Relaxed structures: NbAs2

In NbAs2, every Nb atom was replaced by Ta or W. Each began in the structure of NbAs2, and the atoms and the lattice relaxed within its symmetry.

TaAs2 (C2/m), relaxed in PBE (VASP):
{"group": "C2/m", "cell": {"a": 9.445, "b": 3.421, "c": 7.843, "beta": 119.71}, "sites": [["As", "4i", 0.0946, 0.5, 0.8926], ["As", "4i", 0.1405, 0, 0.5276], ["Ta", "4i", 0.1569, 0, 0.1954]]}

WAs2 (C2/m), relaxed in PBE (VASP):
{"group": "C2/m", "cell": {"a": 9.17, "b": 3.354, "c": 7.751, "beta": 119.22}, "sites": [["As", "4i", 0.0968, 0.5, 0.8914], ["As", "4i", 0.1461, 0, 0.533], ["W", "4i", 0.1518, 0, 0.2004]]}

WAs2 (C2/m), held on the lattice of NbAs2, relaxed in PBE (VASP):
{"group": "C2/m", "cell": {"a": 9.437, "b": 3.41, "c": 7.865, "beta": 119.42}, "sites": [["As", "4i", 0.096, 0.5, 0.8942], ["As", "4i", 0.1483, 0, 0.5349], ["W", "4i", 0.1495, 0, 0.1998]]}
